Relaxed structures: CaZrF6

One point defect at a time was put into CaZrF6: Ca vacancy; Ca-on-Zr antisite. The perfect cell has 32 atoms. Its lattice was held, and the atoms relaxed.

CaZrF6 (Cmme), relaxed in r2SCAN+D3(BJ):
{"group": "Cmme", "cell": {"a": 7.477, "b": 10.524, "c": 5.155}, "sites": [["Ca", "4g", 0, 0.25, 0.4679], ["F", "8m", 0, 0.0846, 0.1596], ["F", "16o", 0.1817, 0.1291, 0.7285], ["Zr", "4a", 0.25, 0, 0]]}

A neutral Ca vacancy in CaZrF6 (Cmme), 32-atom cell, spin-polarized, relaxed in r2SCAN:
{"group": "Imm2", "cell": {"a": 7.507, "b": 10.544, "c": 10.352}, "sites": [["Ca", "2a", 0, 0, 0.2327], ["Ca", "2b", 0, 0.5, 0.2587], ["Ca", "2b", 0, 0.5, 0.7614], ["F", "4d", 0, 0.1719, 0.568], ["F", "4d", 0, 0.1727, 0.0874], ["F", "4d", 0, 0.3412, 0.4089], ["F", "4d", 0, 0.3508, 0.9343], ["F", "8e", 0.1353, 0.1314, 0.8664], ["F", "8e", 0.1812, 0.3819, 0.6271], ["F", "8e", 0.1858, 0.3747, 0.1462], ["F", "8e", 0.1867, 0.1237, 0.3584], ["Zr", "8e", 0.2498, 0.2419, 0.5056]]}

A neutral Ca vacancy in CaZrF6 (Cmme), 32-atom cell, spin-polarized, relaxed in PBEsol:
{"group": "Imm2", "cell": {"a": 7.483, "b": 10.519, "c": 10.332}, "sites": [["Ca", "2a", 0, 0, 0.2338], ["Ca", "2b", 0, 0.5, 0.2578], ["Ca", "2b", 0, 0.5, 0.7613], ["F", "4d", 0, 0.1712, 0.0864], ["F", "4d", 0, 0.1728, 0.5677], ["F", "4d", 0, 0.3422, 0.4089], ["F", "4d", 0, 0.3504, 0.9342], ["F", "8e", 0.1411, 0.1324, 0.8665], ["F", "8e", 0.1809, 0.3818, 0.628], ["F", "8e", 0.1851, 0.3744, 0.1459], ["F", "8e", 0.1861, 0.1233, 0.3589], ["Zr", "8e", 0.2496, 0.2428, 0.505]]}

A neutral Ca vacancy in CaZrF6 (Cmme), 32-atom cell, spin-polarized, relaxed in r2SCAN+D3(BJ):
{"group": "Imm2", "cell": {"a": 7.477, "b": 10.524, "c": 10.31}, "sites": [["Ca", "2a", 0, 0, 0.2315], ["Ca", "2b", 0, 0.5, 0.2597], ["Ca", "2b", 0, 0.5, 0.7618], ["F", "4d", 0, 0.1708, 0.5689], ["F", "4d", 0, 0.1729, 0.0873], ["F", "4d", 0, 0.3403, 0.4092], ["F", "4d", 0, 0.3513, 0.9343], ["F", "8e", 0.1351, 0.1312, 0.8658], ["F", "8e", 0.181, 0.3821, 0.627], ["F", "8e", 0.1856, 0.3748, 0.147], ["F", "8e", 0.1866, 0.1234, 0.3577], ["Zr", "8e", 0.2497, 0.2416, 0.5055]]}

A neutral Ca-on-Zr antisite in CaZrF6 (Cmme), 32-atom cell, spin-polarized, relaxed in r2SCAN (doubtful: the cell's symmetry or starting geometry may have kept it from a lower structure):
{"group": "I222", "cell": {"a": 7.507, "b": 10.352, "c": 10.544}, "sites": [["Ca", "2a", 0, 0, 0], ["Ca", "8k", 0.2379, 0.2275, 0.2466], ["F", "8k", 0.048, 0.164, 0.8613], ["F", "8k", 0.0718, 0.3757, 0.1366], ["F", "8k", 0.0719, 0.1294, 0.6338], ["F", "8k", 0.0783, 0.3519, 0.3827], ["F", "8k", 0.2332, 0.4316, 0.5999], ["F", "8k", 0.2499, 0.4149, 0.9215], ["Zr", "2b", 0, 0.5, 0.5], ["Zr", "2c", 0, 0, 0.5], ["Zr", "2d", 0, 0.5, 0]]}

A neutral Ca-on-Zr antisite in CaZrF6 (Cmme), 32-atom cell, spin-polarized, relaxed in PBEsol (doubtful: the cell's symmetry or starting geometry may have kept it from a lower structure):
{"group": "I222", "cell": {"a": 7.483, "b": 10.332, "c": 10.519}, "sites": [["Ca", "2a", 0, 0, 0], ["Ca", "8k", 0.239, 0.2284, 0.2465], ["F", "8k", 0.0461, 0.1609, 0.8571], ["F", "8k", 0.0718, 0.3746, 0.1356], ["F", "8k", 0.0726, 0.1324, 0.6299], ["F", "8k", 0.08, 0.3527, 0.3823], ["F", "8k", 0.2309, 0.4303, 0.5991], ["F", "8k", 0.25, 0.4168, 0.9193], ["Zr", "2b", 0, 0.5, 0.5], ["Zr", "2c", 0, 0, 0.5], ["Zr", "2d", 0, 0.5, 0]]}

A neutral Ca-on-Zr antisite in CaZrF6 (Cmme), 32-atom cell, spin-polarized, relaxed in r2SCAN+D3(BJ) (doubtful: the cell's symmetry or starting geometry may have kept it from a lower structure):
{"group": "I222", "cell": {"a": 7.477, "b": 10.31, "c": 10.524}, "sites": [["Ca", "2a", 0, 0, 0], ["Ca", "8k", 0.2383, 0.2271, 0.2467], ["F", "8k", 0.0481, 0.1653, 0.863], ["F", "8k", 0.0718, 0.3769, 0.1385], ["F", "8k", 0.0719, 0.1283, 0.6356], ["F", "8k", 0.0782, 0.3501, 0.3839], ["F", "8k", 0.2333, 0.4331, 0.6013], ["F", "8k", 0.2498, 0.4133, 0.9229], ["Zr", "2b", 0, 0.5, 0.5], ["Zr", "2c", 0, 0, 0.5], ["Zr", "2d", 0, 0.5, 0]]}
